Relaxed structures: CoAl2TeO8

In CoAl2TeO8, every Te atom was replaced by S or Se. Each began in the structure of CoAl2TeO8, and the atoms and the lattice relaxed within its symmetry.

CoAl2TeO8 (Cmmm), spin-polarized, relaxed in HSE06 (VASP):
{"group": "Cmmm", "cell": {"a": 6.107, "b": 6.358, "c": 5.774}, "sites": [["Al", "4l", 0, 0.5, 0.2413], ["Co", "2a", 0, 0, 0], ["O", "4g", 0.2018, 0.5, 0], ["O", "4h", 0.1901, 0.5, 0.5], ["O", "8n", 0, 0.1937, 0.2473], ["Te", "2d", 0, 0, 0.5]]}

CoAl2TeO8 (Cmmm), spin-polarized, relaxed in PBEsol (VASP):
{"group": "Cmmm", "cell": {"a": 6.149, "b": 6.356, "c": 5.823}, "sites": [["Al", "4l", 0, 0.5, 0.2409], ["Co", "2a", 0, 0, 0], ["O", "4g", 0.2006, 0.5, 0], ["O", "4h", 0.1874, 0.5, 0.5], ["O", "8n", 0, 0.1952, 0.2436], ["Te", "2d", 0, 0, 0.5]]}

CoAl2SO8 (Cmmm), spin-polarized, relaxed in PBEsol (VASP):
{"group": "Cmmm", "cell": {"a": 5.905, "b": 6.219, "c": 5.521}, "sites": [["Al", "4l", 0, 0.5, 0.252], ["Co", "2a", 0, 0, 0], ["O", "4g", 0.197, 0.5, 0], ["O", "4h", 0.2114, 0.5, 0.5], ["O", "8n", 0, 0.1802, 0.2757], ["S", "2d", 0, 0, 0.5]]}

CoAl2SO8 (Cmmm), spin-polarized, relaxed in r2SCAN (VASP):
{"group": "Cmmm", "cell": {"a": 5.893, "b": 6.205, "c": 5.521}, "sites": [["Al", "4l", 0, 0.5, 0.2527], ["Co", "2a", 0, 0, 0], ["O", "4g", 0.1965, 0.5, 0], ["O", "4h", 0.2118, 0.5, 0.5], ["O", "8n", 0, 0.1807, 0.2773], ["S", "2d", 0, 0, 0.5]]}

CoAl2SeO8 (Cmmm), spin-polarized, relaxed in PBEsol (VASP):
{"group": "Cmmm", "cell": {"a": 6.018, "b": 6.309, "c": 5.67}, "sites": [["Al", "4l", 0, 0.5, 0.2464], ["Co", "2a", 0, 0, 0], ["O", "4g", 0.1983, 0.5, 0], ["O", "4h", 0.1975, 0.5, 0.5], ["O", "8n", 0, 0.1882, 0.2557], ["Se", "2d", 0, 0, 0.5]]}

CoAl2SeO8 (Cmmm), spin-polarized, relaxed in r2SCAN (VASP):
{"group": "Cmmm", "cell": {"a": 6.001, "b": 6.291, "c": 5.66}, "sites": [["Al", "4l", 0, 0.5, 0.2473], ["Co", "2a", 0, 0, 0], ["O", "4g", 0.198, 0.5, 0], ["O", "4h", 0.1993, 0.5, 0.5], ["O", "8n", 0, 0.1885, 0.2594], ["Se", "2d", 0, 0, 0.5]]}

CoAl2SeO8 (Cmmm), held on the lattice of CoAl2TeO8, spin-polarized, relaxed in HSE06 (VASP):
{"group": "Cmmm", "cell": {"a": 6.107, "b": 6.358, "c": 5.774}, "sites": [["Al", "4l", 0, 0.5, 0.2468], ["Co", "2a", 0, 0, 0], ["O", "4g", 0.1987, 0.5, 0], ["O", "4h", 0.201, 0.5, 0.5], ["O", "8n", 0, 0.1846, 0.2617], ["Se", "2d", 0, 0, 0.5]]}

CoAl2SeO8 (Cmmm), held on the lattice of CoAl2TeO8, spin-polarized, relaxed in PBEsol (VASP):
{"group": "Cmmm", "cell": {"a": 6.148, "b": 6.356, "c": 5.823}, "sites": [["Al", "4l", 0, 0.5, 0.2463], ["Co", "2a", 0, 0, 0], ["O", "4g", 0.1976, 0.5, 0], ["O", "4h", 0.197, 0.5, 0.5], ["O", "8n", 0, 0.1868, 0.2557], ["Se", "2d", 0, 0, 0.5]]}

CoAl2SeO8 (Cmmm), held on the lattice of CoAl2TeO8, spin-polarized, relaxed in r2SCAN (VASP):
{"group": "Cmmm", "cell": {"a": 6.134, "b": 6.343, "c": 5.803}, "sites": [["Al", "4l", 0, 0.5, 0.2473], ["Co", "2a", 0, 0, 0], ["O", "4g", 0.1973, 0.5, 0], ["O", "4h", 0.1991, 0.5, 0.5], ["O", "8n", 0, 0.1871, 0.26], ["Se", "2d", 0, 0, 0.5]]}
